Relaxed structures: Ba6IrO

In Ba6IrO, every Ba atom was replaced by Ca, Sr or Pb. Each began in the structure of Ba6IrO, and the atoms and the lattice relaxed within its symmetry.

Ba6IrO (P-31m), relaxed in PBEsol (our DFT code):
{"group": "P-31m", "cell": {"a": 7.515, "c": 7.278}, "sites": [["Ba", "6k", 0, 0.2923, 0.2672], ["Ir", "1a", 0, 0, 0], ["O", "1b", 0, 0, 0.5]]}

Ba6IrO (P-31m), relaxed in vdW-DF3-opt2 (Quantum ESPRESSO):
{"group": "P-31m", "cell": {"a": 7.507, "c": 7.325}, "sites": [["Ba", "6k", 0, 0.2954, 0.2673], ["Ir", "1a", 0, 0, 0], ["O", "1b", 0, 0, 0.5]]}

Ba6IrO (P-31m), relaxed in r2SCAN+rVV10 (our DFT code):
{"group": "P-31m", "cell": {"a": 7.657, "c": 7.366}, "sites": [["Ba", "6k", 0, 0.2895, 0.2669], ["Ir", "1a", 0, 0, 0], ["O", "1b", 0, 0, 0.5]]}

Ba6IrO (P-31m), relaxed in HSE06 (our DFT code):
{"group": "P-31m", "cell": {"a": 7.766, "c": 7.425}, "sites": [["Ba", "6k", 0, 0.2869, 0.2656], ["Ir", "1a", 0, 0, 0], ["O", "1b", 0, 0, 0.5]]}

Ba6IrO (P-31m), relaxed in LDA (SIESTA):
{"group": "P-31m", "cell": {"a": 7.163, "c": 7.134}, "sites": [["Ba", "6k", 0, 0.3037, 0.2702], ["Ir", "1a", 0, 0, 0], ["O", "1b", 0, 0, 0.5]]}

Ca6IrO (P-31m), relaxed in PBEsol (our DFT code):
{"group": "P-31m", "cell": {"a": 6.534, "c": 6.659}, "sites": [["Ca", "6k", 0, 0.3025, 0.2743], ["Ir", "1a", 0, 0, 0], ["O", "1b", 0, 0, 0.5]]}

Ca6IrO (P-31m), relaxed in r2SCAN+rVV10 (our DFT code):
{"group": "P-31m", "cell": {"a": 6.592, "c": 6.694}, "sites": [["Ca", "6k", 0, 0.3012, 0.2741], ["Ir", "1a", 0, 0, 0], ["O", "1b", 0, 0, 0.5]]}

Ca6IrO (P-31m), relaxed in HSE06 (our DFT code):
{"group": "P-31m", "cell": {"a": 6.666, "c": 6.743}, "sites": [["Ca", "6k", 0, 0.2992, 0.2744], ["Ir", "1a", 0, 0, 0], ["O", "1b", 0, 0, 0.5]]}

Ca6IrO (P-31m), relaxed in LDA (SIESTA):
{"group": "P-31m", "cell": {"a": 6.374, "c": 6.532}, "sites": [["Ca", "6k", 0, 0.3063, 0.2756], ["Ir", "1a", 0, 0, 0], ["O", "1b", 0, 0, 0.5]]}

Sr6IrO (P-31m), relaxed in PBEsol (our DFT code):
{"group": "P-31m", "cell": {"a": 7.089, "c": 7.029}, "sites": [["Ir", "1a", 0, 0, 0], ["O", "1b", 0, 0, 0.5], ["Sr", "6k", 0, 0.2973, 0.2703]]}

Sr6IrO (P-31m), relaxed in r2SCAN+rVV10 (our DFT code):
{"group": "P-31m", "cell": {"a": 7.176, "c": 7.082}, "sites": [["Ir", "1a", 0, 0, 0], ["O", "1b", 0, 0, 0.5], ["Sr", "6k", 0, 0.2956, 0.2703]]}

Sr6IrO (P-31m), relaxed in HSE06 (our DFT code):
{"group": "P-31m", "cell": {"a": 7.245, "c": 7.122}, "sites": [["Ir", "1a", 0, 0, 0], ["O", "1b", 0, 0, 0.5], ["Sr", "6k", 0, 0.2936, 0.2699]]}

Sr6IrO (P-31m), relaxed in LDA (SIESTA):
{"group": "P-31m", "cell": {"a": 6.861, "c": 6.892}, "sites": [["Ir", "1a", 0, 0, 0], ["O", "1b", 0, 0, 0.5], ["Sr", "6k", 0, 0.3039, 0.2718]]}

Pb6IrO (P-31m), unstable to distortion according to a learned potential, relaxed in PBEsol (our DFT code):
{"group": "P-31m", "cell": {"a": 5.92, "c": 6.79}, "sites": [["Ir", "1a", 0, 0, 0], ["O", "1b", 0, 0, 0.5], ["Pb", "6k", 0, 0.3422, 0.2667]]}

Pb6IrO (P-31m), unstable to distortion according to a learned potential, relaxed in vdW-DF3-opt2 (Quantum ESPRESSO):
{"group": "P-31m", "cell": {"a": 5.952, "c": 6.811}, "sites": [["Ir", "1a", 0, 0, 0], ["O", "1b", 0, 0, 0.5], ["Pb", "6k", 0, 0.3427, 0.2665]]}

Pb6IrO (P-31m), unstable to distortion according to a learned potential, relaxed in r2SCAN+rVV10 (our DFT code):
{"group": "P-31m", "cell": {"a": 5.924, "c": 6.851}, "sites": [["Ir", "1a", 0, 0, 0], ["O", "1b", 0, 0, 0.5], ["Pb", "6k", 0, 0.3408, 0.2649]]}

Pb6IrO (P-31m), unstable to distortion according to a learned potential, relaxed in HSE06 (our DFT code):
{"group": "P-31m", "cell": {"a": 5.95, "c": 6.917}, "sites": [["Ir", "1a", 0, 0, 0], ["O", "1b", 0, 0, 0.5], ["Pb", "6k", 0, 0.337, 0.2639]]}

Pb6IrO (P-31m), unstable to distortion according to a learned potential, relaxed in LDA (SIESTA):
{"group": "P-31m", "cell": {"a": 5.877, "c": 6.763}, "sites": [["Ir", "1a", 0, 0, 0], ["O", "1b", 0, 0, 0.5], ["Pb", "6k", 0, 0.3459, 0.2671]]}

Sr6IrO (P-31m), held on the lattice of Ba6IrO, relaxed in r2SCAN (our DFT code):
{"group": "P-31m", "cell": {"a": 7.761, "c": 7.417}, "sites": [["Ir", "1a", 0, 0, 0], ["O", "1b", 0, 0, 0.5], ["Sr", "6k", 0, 0.2769, 0.2678]]}

Sr6IrO (P-31m), held on the lattice of Ba6IrO, relaxed in PBEsol (our DFT code):
{"group": "P-31m", "cell": {"a": 7.515, "c": 7.278}, "sites": [["Ir", "1a", 0, 0, 0], ["O", "1b", 0, 0, 0.5], ["Sr", "6k", 0, 0.2827, 0.2687]]}

Sr6IrO (P-31m), held on the lattice of Ba6IrO, relaxed in r2SCAN+rVV10 (our DFT code):
{"group": "P-31m", "cell": {"a": 7.658, "c": 7.366}, "sites": [["Ir", "1a", 0, 0, 0], ["O", "1b", 0, 0, 0.5], ["Sr", "6k", 0, 0.28, 0.2683]]}

Sr6IrO (P-31m), held on the lattice of Ba6IrO, relaxed in HSE06 (our DFT code):
{"group": "P-31m", "cell": {"a": 7.765, "c": 7.425}, "sites": [["Ir", "1a", 0, 0, 0], ["O", "1b", 0, 0, 0.5], ["Sr", "6k", 0, 0.2766, 0.2682]]}

Sr6IrO (P-31m), held on the lattice of Ba6IrO, relaxed in LDA (SIESTA):
{"group": "P-31m", "cell": {"a": 7.164, "c": 7.134}, "sites": [["Ir", "1a", 0, 0, 0], ["O", "1b", 0, 0, 0.5], ["Sr", "6k", 0, 0.2927, 0.2714]]}
